Relaxed structures: Ge2SeCTe5

In Ge2SeCTe5, every Ge atom was replaced by Si, Sn or Pb. Each began in the structure of Ge2SeCTe5, and the atoms and the lattice relaxed within its symmetry.

Sn2SeCTe5 (P3m1), held on the lattice of Ge2SeCTe5, relaxed in rev-vdW-DF2 (VASP) (doubtful: the result may have an error that comes from the set-up or the analysis):
{"group": "P3m1", "cell": {"a": 4.003, "c": 16.361}, "sites": [["C", "1a", 0, 0, 0.8201], ["Se", "1a", 0, 0, 0.1428], ["Sn", "1b", "1/3", "2/3", 0.6322], ["Sn", "1c", "2/3", "1/3", 0.3837], ["Te", "1a", 0, 0, 0.5229], ["Te", "1b", "1/3", "2/3", 0.2767], ["Te", "1b", "1/3", "2/3", 0.921], ["Te", "1c", "2/3", "1/3", 0.0376], ["Te", "1c", "2/3", "1/3", 0.7629]]}
